Relaxed structures: CaCd2Sb2

One point defect at a time was put into CaCd2Sb2: Cd vacancy; H interstitial. The perfect cell has 30 atoms. Its lattice was held, and the atoms relaxed.

A neutral Cd vacancy in CaCd2Sb2 (P-3m1), 30-atom cell, relaxed in PBEsol (VASP):
{"group": "P31m", "cell": {"a": 8.04, "c": 14.99}, "sites": [["Ca", "3c", 0, 0.6587, 0.4938], ["Ca", "3c", 0, 0.6623, 0.0038], ["Cd", "1a", 0, 0, 0.8109], ["Cd", "2b", "1/3", "2/3", 0.3271], ["Cd", "2b", "1/3", "2/3", 0.815], ["Cd", "3c", 0, 0.3193, 0.1879], ["Cd", "3c", 0, 0.3313, 0.6835], ["Sb", "1a", 0, 0, 0.1101], ["Sb", "1a", 0, 0, 0.6129], ["Sb", "2b", "1/3", "2/3", 0.1238], ["Sb", "2b", "1/3", "2/3", 0.617], ["Sb", "3c", 0, 0.3115, 0.3769], ["Sb", "3c", 0, 0.3312, 0.8825]]}

A neutral H interstitial in CaCd2Sb2 (P-3m1), 30-atom cell, relaxed in PBEsol (VASP):
31
Lattice="6.9625 -4.0198 0 0 -8.0396 0 0 0 -14.9903" pbc="T T T"
Ca 4.642 -7.905 -14.964
Ca 2.439 -4.089 -14.964
Ca 6.845 -4.089 -14.964
H 4.642 -5.364 -14.792
Sb 0 -5.361 -13.287
Sb 2.321 -1.341 -13.287
Sb 4.642 -5.361 -12.823
Cd 4.642 -10.617 -12.21
Cd 2.231 -6.752 -12.21
Cd 0.089 -2.732 -12.21
Cd 2.321 -9.379 -10.309
Cd 0 -5.359 -10.309
Cd 4.642 -5.358 -9.8
Sb 4.642 -10.651 -9.241
Sb 2.263 -6.732 -9.242
Sb 0.058 -2.712 -9.242
Ca 4.642 -8.035 -7.421
Ca 2.324 -4.02 -7.422
Ca 6.959 -4.02 -7.422
Sb 2.321 -9.378 -5.702
Sb 0 -5.359 -5.702
Sb 4.642 -5.358 -5.666
Cd 4.642 -10.717 -4.683
Cd 2.32 -6.699 -4.683
Cd 0.001 -2.679 -4.683
Cd 0 -5.361 -2.74
Cd 4.642 -5.361 -2.658
Cd 2.321 -1.341 -2.74
Sb 4.642 -10.67 -1.729
Sb 2.277 -6.726 -1.73
Sb 0.044 -2.706 -1.73
